Relaxed structures: Au3Ag4

Films of Au3Ag4 with (010) faces were cut to different thicknesses. Each has the bulk's composition, and bare surfaces. The in-plane lattice was held at the bulk's, and all atoms relaxed.

The (010) surface of Au3Ag4 (Immm), 4.1 Å film, relaxed in r2SCAN:
14
Lattice="20.3081 0 0 0 2.9101 0 0 0 15.0486" pbc="T T F"
Ag 1.483 1.455 6.322
Ag 18.825 1.455 6.322
Ag 4.449 1.455 6.463
Ag 15.859 1.455 6.463
Au 7.285 1.455 6.69
Au 13.023 1.455 6.69
Au 10.154 1.455 6.766
Au 0 0 8.283
Au 2.869 0 8.359
Au 17.439 0 8.359
Ag 5.705 0 8.586
Ag 14.603 0 8.586
Ag 8.671 0 8.727
Ag 11.637 0 8.727

The (010) surface of Au3Ag4 (Immm), 4.1 Å film, relaxed in PBEsol:
14
Lattice="20.0741 0 0 0 2.8619 0 0 0 15.0486" pbc="T T F"
Ag 1.459 1.431 6.337
Ag 18.615 1.431 6.337
Ag 4.392 1.431 6.476
Ag 15.682 1.431 6.476
Au 7.208 1.431 6.689
Au 10.037 1.431 6.75
Au 12.866 1.431 6.689
Au 0 0 8.299
Au 2.829 0 8.36
Au 17.245 0 8.36
Ag 5.645 0 8.573
Ag 14.429 0 8.573
Ag 8.578 0 8.712
Ag 11.497 0 8.712

The (010) surface of Au3Ag4 (Immm), 6.1 Å film, relaxed in r2SCAN:
21
Lattice="20.3081 0 0 0 2.9101 0 0 0 17.0973" pbc="T T F"
Ag 4.421 1.455 6.519
Au 7.275 1.455 6.506
Au 10.154 1.455 6.501
Au 13.033 1.455 6.506
Ag 15.888 1.455 6.519
Ag 1.481 1.455 6.575
Ag 18.827 1.455 6.575
Au 0 0 8.549
Au 2.987 0 8.549
Ag 5.86 0 8.549
Ag 8.728 0 8.549
Ag 11.58 0 8.549
Ag 14.449 0 8.549
Au 17.321 0 8.549
Ag 1.481 1.455 10.523
Ag 18.827 1.455 10.523
Ag 4.421 1.455 10.578
Au 7.275 1.455 10.591
Au 10.154 1.455 10.597
Au 13.033 1.455 10.591
Ag 15.888 1.455 10.578

The (010) surface of Au3Ag4 (Immm), 6.1 Å film, relaxed in PBEsol:
21
Lattice="20.0741 0 0 0 2.8619 0 0 0 17.0973" pbc="T T F"
Ag 4.36 1.431 6.537
Au 7.195 1.431 6.524
Au 10.037 1.431 6.514
Au 12.879 1.431 6.524
Ag 15.714 1.431 6.537
Ag 1.456 1.431 6.572
Ag 18.618 1.431 6.572
Au 0 0 8.549
Au 2.928 0 8.549
Ag 5.78 0 8.549
Ag 8.625 0 8.549
Ag 11.449 0 8.549
Ag 14.294 0 8.549
Au 17.146 0 8.549
Ag 1.456 1.431 10.526
Ag 18.618 1.431 10.526
Ag 4.36 1.431 10.56
Au 7.195 1.431 10.573
Au 10.037 1.431 10.583
Au 12.879 1.431 10.573
Ag 15.714 1.431 10.56

The (010) surface of Au3Ag4 (Immm), 8.2 Å film, relaxed in r2SCAN:
28
Lattice="20.3081 0 0 0 2.9101 0 0 0 19.1459" pbc="T T F"
Ag 1.478 1.455 6.466
Ag 4.451 1.455 6.509
Ag 15.858 1.455 6.509
Ag 18.83 1.455 6.466
Au 7.305 1.455 6.567
Au 10.154 1.455 6.599
Au 13.003 1.455 6.567
Au 0 0 8.455
Au 2.933 0 8.465
Au 17.375 0 8.465
Ag 5.825 0 8.574
Ag 8.708 0 8.635
Ag 11.6 0 8.635
Ag 14.483 0 8.574
Ag 1.446 1.455 10.511
Ag 18.862 1.455 10.511
Ag 4.329 1.455 10.572
Ag 15.979 1.455 10.572
Au 7.221 1.455 10.681
Au 10.154 1.455 10.691
Au 13.087 1.455 10.681
Au 0 0 12.546
Au 2.849 0 12.579
Ag 5.704 0 12.637
Ag 14.605 0 12.637
Au 17.459 0 12.579
Ag 8.676 0 12.68
Ag 11.632 0 12.68

The (010) surface of Au3Ag4 (Immm), 8.2 Å film, relaxed in PBEsol:
28
Lattice="20.0741 0 0 0 2.8619 0 0 0 19.1459" pbc="T T F"
Ag 1.457 1.431 6.491
Ag 4.388 1.431 6.53
Ag 15.686 1.431 6.53
Ag 18.618 1.431 6.491
Au 7.216 1.431 6.576
Au 10.037 1.431 6.6
Au 12.858 1.431 6.576
Au 0 0 8.477
Au 2.892 0 8.483
Au 17.183 0 8.483
Ag 5.753 0 8.574
Ag 8.607 0 8.623
Ag 11.467 0 8.623
Ag 14.321 0 8.574
Ag 1.43 1.431 10.523
Ag 18.644 1.431 10.523
Ag 4.284 1.431 10.572
Ag 15.79 1.431 10.572
Au 7.146 1.431 10.662
Au 10.037 1.431 10.669
Au 12.929 1.431 10.662
Au 0 0 12.546
Au 2.821 0 12.57
Ag 5.649 0 12.616
Ag 14.425 0 12.616
Au 17.253 0 12.57
Ag 8.581 0 12.655
Ag 11.494 0 12.655

The (010) surface of Au3Ag4 (Immm), 10.2 Å film, relaxed in r2SCAN:
35
Lattice="20.3081 0 0 0 2.9101 0 0 0 21.1945" pbc="T T F"
Ag 1.463 1.455 6.544
Ag 4.402 1.455 6.516
Au 7.262 1.455 6.509
Au 10.154 1.455 6.506
Au 13.046 1.455 6.509
Ag 15.906 1.455 6.516
Ag 18.845 1.455 6.544
Au 0 0 8.548
Au 2.934 0 8.523
Ag 5.818 0 8.544
Ag 8.71 0 8.53
Ag 11.599 0 8.53
Ag 14.49 0 8.544
Au 17.374 0 8.523
Ag 1.467 1.455 10.597
Ag 4.361 1.455 10.597
Au 7.258 1.455 10.597
Au 10.154 1.455 10.597
Au 13.051 1.455 10.597
Ag 15.947 1.455 10.597
Ag 18.842 1.455 10.597
Au 0 0 12.647
Au 2.934 0 12.672
Ag 5.818 0 12.65
Ag 8.71 0 12.664
Ag 11.599 0 12.664
Ag 14.49 0 12.65
Au 17.374 0 12.672
Ag 1.463 1.455 14.651
Ag 4.402 1.455 14.678
Au 7.262 1.455 14.685
Au 10.154 1.455 14.688
Au 13.046 1.455 14.685
Ag 15.906 1.455 14.678
Ag 18.845 1.455 14.651

The (010) surface of Au3Ag4 (Immm), 10.2 Å film, relaxed in PBEsol:
35
Lattice="20.0741 0 0 0 2.8619 0 0 0 21.1945" pbc="T T F"
Ag 4.347 1.431 6.546
Au 7.185 1.431 6.543
Au 10.037 1.431 6.538
Au 12.889 1.431 6.543
Ag 15.727 1.431 6.546
Ag 1.445 1.431 6.559
Ag 18.63 1.431 6.559
Au 2.888 0 8.537
Ag 8.607 0 8.549
Ag 11.467 0 8.549
Au 17.186 0 8.537
Au 0 0 8.556
Ag 5.743 0 8.557
Ag 14.331 0 8.557
Ag 1.446 1.431 10.597
Ag 4.306 1.431 10.597
Au 7.17 1.431 10.597
Au 10.037 1.431 10.597
Au 12.904 1.431 10.597
Ag 15.768 1.431 10.597
Ag 18.628 1.431 10.597
Au 0 0 12.638
Ag 5.743 0 12.637
Ag 8.607 0 12.645
Ag 11.467 0 12.645
Ag 14.331 0 12.637
Au 2.888 0 12.658
Au 17.186 0 12.658
Ag 1.445 1.431 14.635
Ag 4.347 1.431 14.649
Ag 15.727 1.431 14.649
Ag 18.63 1.431 14.635
Au 7.185 1.431 14.652
Au 10.037 1.431 14.657
Au 12.889 1.431 14.652
